Relaxed structures: YCuO2

In YCuO2 at 3 GPa, every Y atom was replaced by Sc, V or Ga. Each began in the structure of YCuO2, and the atoms and the lattice relaxed at 3 GPa within its symmetry.

ScCuO2 (P63/mmc), at 3 GPa, relaxed in PBE (VASP):
{"group": "P6_3/mmc", "cell": {"a": 3.218, "c": 11.431}, "sites": [["Cu", "2c", "1/3", "2/3", 0.25], ["O", "4f", "1/3", "2/3", 0.0895], ["Sc", "2a", 0, 0, 0]]}

VCuO2 (P63/mmc), at 3 GPa, spin-polarized, relaxed in PBE (VASP):
{"group": "P6_3/mmc", "cell": {"a": 2.931, "c": 11.807}, "sites": [["Cu", "2c", "1/3", "2/3", 0.25], ["O", "4f", "1/3", "2/3", 0.0922], ["V", "2a", 0, 0, 0]]}

GaCuO2 (P63/mmc), at 3 GPa, relaxed in PBE (VASP):
{"group": "P6_3/mmc", "cell": {"a": 2.995, "c": 11.535}, "sites": [["Cu", "2c", "1/3", "2/3", 0.25], ["Ga", "2a", 0, 0, 0], ["O", "4f", "1/3", "2/3", 0.0884]]}
